Relaxed structures: Cu4ZnCdSn2S8

Biaxial strain was applied to Cu4ZnCdSn2S8 in the (001) plane. Positive strain is tensile. Indices refer to the conventional cell of the ordered crystal (C2). On the tetragonal axes of the simpler crystal in which Cd and Zn aren't told apart, (001) is of the type {110}. The atoms and the rest of the lattice relaxed, so that the only stress is the imposed one.

Cu4ZnCdSn2S8 (C2), -2% biaxial strain in the (001) plane, relaxed in HSE06 (VASP):
{"group": "C2", "cell": {"a": 7.616, "b": 10.82, "c": 7.914, "beta": 90.08}, "sites": [["Cd", "2a", 0, 0.5039, 0], ["Cu", "2a", 0, 0.0049, 0], ["Cu", "2b", 0, 0.4989, 0.5], ["Cu", "4c", 0.2449, 0.2519, 0.746], ["S", "4c", 0.0042, 0.1203, 0.751], ["S", "4c", 0.0102, 0.6258, 0.2681], ["S", "4c", 0.2346, 0.8671, 0.005], ["S", "4c", 0.2474, 0.3783, 0.5066], ["Sn", "4c", 0.2477, 0.7516, 0.745], ["Zn", "2b", 0, 0.0025, 0.5]]}

Cu4ZnCdSn2S8 (C2), -2% biaxial strain in the (001) plane, relaxed in PBEsol (VASP):
{"group": "C2", "cell": {"a": 7.519, "b": 10.696, "c": 7.822, "beta": 90.11}, "sites": [["Cd", "2a", 0, 0.5053, 0], ["Cu", "2a", 0, 0.0039, 0], ["Cu", "2b", 0, 0.4993, 0.5], ["Cu", "4c", 0.2437, 0.2515, 0.7442], ["S", "4c", 0.0113, 0.117, 0.754], ["S", "4c", 0.0154, 0.6254, 0.2713], ["S", "4c", 0.2323, 0.8685, 0.0146], ["S", "4c", 0.2446, 0.3799, 0.5131], ["Sn", "4c", 0.2497, 0.7525, 0.7469], ["Zn", "2b", 0, 0.0018, 0.5]]}

Cu4ZnCdSn2S8 (C2), -2% biaxial strain in the (001) plane, relaxed in r2SCAN (VASP):
{"group": "C2", "cell": {"a": 7.571, "b": 10.769, "c": 7.868, "beta": 90.11}, "sites": [["Cd", "2a", 0, 0.5053, 0], ["Cu", "2a", 0, 0.0043, 0], ["Cu", "2b", 0, 0.4987, 0.5], ["Cu", "4c", 0.2445, 0.2517, 0.7452], ["S", "4c", 0.0089, 0.1183, 0.7527], ["S", "4c", 0.013, 0.6258, 0.2709], ["S", "4c", 0.2329, 0.8677, 0.0106], ["S", "4c", 0.2457, 0.3794, 0.511], ["Sn", "4c", 0.2493, 0.7521, 0.7457], ["Zn", "2b", 0, 0.0018, 0.5]]}

Cu4ZnCdSn2S8 (C2), -1% biaxial strain in the (001) plane, relaxed in HSE06 (VASP):
{"group": "C2", "cell": {"a": 7.694, "b": 10.93, "c": 7.845, "beta": 90.03}, "sites": [["Cd", "2a", 0, 0.5019, 0], ["Cu", "2a", 0, 0.0038, 0], ["Cu", "2b", 0, 0.4976, 0.5], ["Cu", "4c", 0.2455, 0.251, 0.7456], ["S", "4c", 0.0038, 0.1217, 0.751], ["S", "4c", 0.0092, 0.6269, 0.2679], ["S", "4c", 0.2345, 0.868, 0.0054], ["S", "4c", 0.2476, 0.3791, 0.5064], ["Sn", "4c", 0.2476, 0.7509, 0.7452], ["Zn", "2b", 0, 0.0017, 0.5]]}

Cu4ZnCdSn2S8 (C2), -1% biaxial strain in the (001) plane, relaxed in PBEsol (VASP):
{"group": "C2", "cell": {"a": 7.596, "b": 10.805, "c": 7.747, "beta": 90.04}, "sites": [["Cd", "2a", 0, 0.5021, 0], ["Cu", "2a", 0, 0.0038, 0], ["Cu", "2b", 0, 0.4977, 0.5], ["Cu", "4c", 0.2446, 0.2507, 0.7443], ["S", "4c", 0.0113, 0.1191, 0.7539], ["S", "4c", 0.0155, 0.6258, 0.2709], ["S", "4c", 0.2312, 0.8696, 0.0142], ["S", "4c", 0.245, 0.3809, 0.513], ["Sn", "4c", 0.2485, 0.7512, 0.7464], ["Zn", "2b", 0, 0.0013, 0.5]]}

Cu4ZnCdSn2S8 (C2), -1% biaxial strain in the (001) plane, relaxed in r2SCAN (VASP):
{"group": "C2", "cell": {"a": 7.648, "b": 10.879, "c": 7.797, "beta": 90.05}, "sites": [["Cd", "2a", 0, 0.5023, 0], ["Cu", "2a", 0, 0.0036, 0], ["Cu", "2b", 0, 0.4975, 0.5], ["Cu", "4c", 0.2448, 0.2508, 0.7452], ["S", "4c", 0.0085, 0.12, 0.7527], ["S", "4c", 0.0131, 0.6266, 0.2705], ["S", "4c", 0.2322, 0.8686, 0.0104], ["S", "4c", 0.246, 0.3804, 0.5109], ["Sn", "4c", 0.2483, 0.7511, 0.7454], ["Zn", "2b", 0, 0.0016, 0.5]]}

Cu4ZnCdSn2S8 (C2), +1% biaxial strain in the (001) plane, relaxed in HSE06 (VASP):
{"group": "C2", "cell": {"a": 7.849, "b": 11.151, "c": 7.725, "beta": 90.05}, "sites": [["Cd", "2a", 0, 0.5019, 0], ["Cu", "2a", 0, 0.9981, 0], ["Cu", "2b", 0, 0.5042, 0.5], ["Cu", "4c", 0.2461, 0.7504, 0.2547], ["S", "4c", 0.0024, 0.8758, 0.2492], ["S", "4c", 0.0079, 0.3713, 0.7329], ["S", "4c", 0.2344, 0.1305, 0.9947], ["S", "4c", 0.248, 0.6194, 0.4941], ["Sn", "4c", 0.247, 0.2506, 0.2551], ["Zn", "2b", 0, 0.9996, 0.5]]}

Cu4ZnCdSn2S8 (C2), +1% biaxial strain in the (001) plane, relaxed in PBEsol (VASP):
{"group": "C2", "cell": {"a": 7.75, "b": 11.023, "c": 7.608, "beta": 90.05}, "sites": [["Cd", "2a", 0, 0.5024, 0], ["Cu", "2a", 0, 0.9979, 0], ["Cu", "2b", 0, 0.5039, 0.5], ["Cu", "4c", 0.2454, 0.7506, 0.2558], ["S", "4c", 0.0114, 0.8781, 0.2462], ["S", "4c", 0.0157, 0.3723, 0.7298], ["S", "4c", 0.2304, 0.1286, 0.9864], ["S", "4c", 0.2448, 0.6172, 0.4873], ["Sn", "4c", 0.2477, 0.251, 0.2543], ["Zn", "2b", 0, 0.0002, 0.5]]}

Cu4ZnCdSn2S8 (C2), +1% biaxial strain in the (001) plane, relaxed in r2SCAN (VASP):
{"group": "C2", "cell": {"a": 7.802, "b": 11.099, "c": 7.664, "beta": 90.07}, "sites": [["Cd", "2a", 0, 0.5019, 0], ["Cu", "2a", 0, 0.9979, 0], ["Cu", "2b", 0, 0.5039, 0.5], ["Cu", "4c", 0.2453, 0.7508, 0.2546], ["S", "4c", 0.008, 0.8774, 0.2477], ["S", "4c", 0.0126, 0.3713, 0.7304], ["S", "4c", 0.2316, 0.1295, 0.99], ["S", "4c", 0.2457, 0.6179, 0.4894], ["Sn", "4c", 0.2478, 0.2508, 0.2551], ["Zn", "2b", 0, 0.0009, 0.5]]}

Cu4ZnCdSn2S8 (C2), +2% biaxial strain in the (001) plane, relaxed in HSE06 (VASP):
{"group": "C2", "cell": {"a": 7.927, "b": 11.262, "c": 7.665, "beta": 90.08}, "sites": [["Cd", "2a", 0, 0.5035, 0], ["Cu", "2a", 0, 0.9992, 0], ["Cu", "2b", 0, 0.505, 0.5], ["Cu", "4c", 0.2467, 0.751, 0.2542], ["S", "4c", 0.0017, 0.8747, 0.2491], ["S", "4c", 0.0069, 0.3704, 0.7333], ["S", "4c", 0.2346, 0.1298, 0.9949], ["S", "4c", 0.2482, 0.6189, 0.4941], ["Sn", "4c", 0.2469, 0.2512, 0.2553], ["Zn", "2b", 0, 0.0001, 0.5]]}

Cu4ZnCdSn2S8 (C2), +2% biaxial strain in the (001) plane, relaxed in PBEsol (VASP):
{"group": "C2", "cell": {"a": 7.826, "b": 11.132, "c": 7.542, "beta": 90.1}, "sites": [["Cd", "2a", 0, 0.5044, 0], ["Cu", "2a", 0, 0.9989, 0], ["Cu", "2b", 0, 0.5044, 0.5], ["Cu", "4c", 0.2457, 0.7514, 0.2559], ["S", "4c", 0.0113, 0.8769, 0.2461], ["S", "4c", 0.0155, 0.3715, 0.7302], ["S", "4c", 0.2301, 0.1278, 0.9866], ["S", "4c", 0.2447, 0.6163, 0.4874], ["Sn", "4c", 0.2474, 0.2519, 0.2547], ["Zn", "2b", 0, 0.0007, 0.5]]}

Cu4ZnCdSn2S8 (C2), +2% biaxial strain in the (001) plane, relaxed in r2SCAN (VASP):
{"group": "C2", "cell": {"a": 7.88, "b": 11.209, "c": 7.604, "beta": 90.11}, "sites": [["Cd", "2a", 0, 0.5041, 0], ["Cu", "2a", 0, 0.9986, 0], ["Cu", "2b", 0, 0.5045, 0.5], ["Cu", "4c", 0.2456, 0.7515, 0.2551], ["S", "4c", 0.0076, 0.8762, 0.2475], ["S", "4c", 0.0123, 0.3707, 0.731], ["S", "4c", 0.2313, 0.1289, 0.99], ["S", "4c", 0.2459, 0.6172, 0.4898], ["Sn", "4c", 0.2472, 0.2515, 0.2553], ["Zn", "2b", 0, 0.0009, 0.5]]}

Cu4ZnCdSn2S8 (C2), +2% biaxial strain in the (001) plane, other dimensions held, relaxed in HSE06 (VASP):
{"group": "C2", "cell": {"a": 7.927, "b": 11.262, "c": 7.783, "beta": 90.01}, "sites": [["Cd", "2a", 0, 0.5019, 0], ["Cu", "2a", 0, 0.9989, 0], ["Cu", "2b", 0, 0.5038, 0.5], ["Cu", "4c", 0.247, 0.7503, 0.2544], ["S", "4c", 0.0014, 0.8755, 0.2495], ["S", "4c", 0.0063, 0.371, 0.7334], ["S", "4c", 0.2352, 0.1307, 0.9959], ["S", "4c", 0.2482, 0.6197, 0.4952], ["Sn", "4c", 0.2473, 0.2507, 0.2551], ["Zn", "2b", 0, 0.9996, 0.5]]}

Cu4ZnCdSn2S8 (C2), +2% biaxial strain in the (001) plane, other dimensions held, relaxed in PBEsol (VASP):
{"group": "C2", "cell": {"a": 7.826, "b": 11.132, "c": 7.676, "beta": 90.0}, "sites": [["Cd", "2a", 0, 0.5022, 0], ["Cu", "2a", 0, 0.9986, 0], ["Cu", "2b", 0, 0.5034, 0.5], ["Cu", "4c", 0.2459, 0.7506, 0.2554], ["S", "4c", 0.011, 0.878, 0.2461], ["S", "4c", 0.0148, 0.3721, 0.7299], ["S", "4c", 0.2309, 0.1287, 0.9871], ["S", "4c", 0.2446, 0.6175, 0.4877], ["Sn", "4c", 0.2479, 0.251, 0.2544], ["Zn", "2b", 0, 0.0001, 0.5]]}

Cu4ZnCdSn2S8 (C2), +2% biaxial strain in the (001) plane, other dimensions held, relaxed in r2SCAN (VASP):
{"group": "C2", "cell": {"a": 7.88, "b": 11.209, "c": 7.729, "beta": 90.0}, "sites": [["Cd", "2a", 0, 0.5021, 0], ["Cu", "2a", 0, 0.9984, 0], ["Cu", "2b", 0, 0.5035, 0.5], ["Cu", "4c", 0.246, 0.7509, 0.2552], ["S", "4c", 0.0072, 0.8771, 0.2475], ["S", "4c", 0.0115, 0.3713, 0.7308], ["S", "4c", 0.2321, 0.1298, 0.9904], ["S", "4c", 0.246, 0.6181, 0.4906], ["Sn", "4c", 0.2476, 0.2507, 0.2548], ["Zn", "2b", 0, 0.0001, 0.5]]}
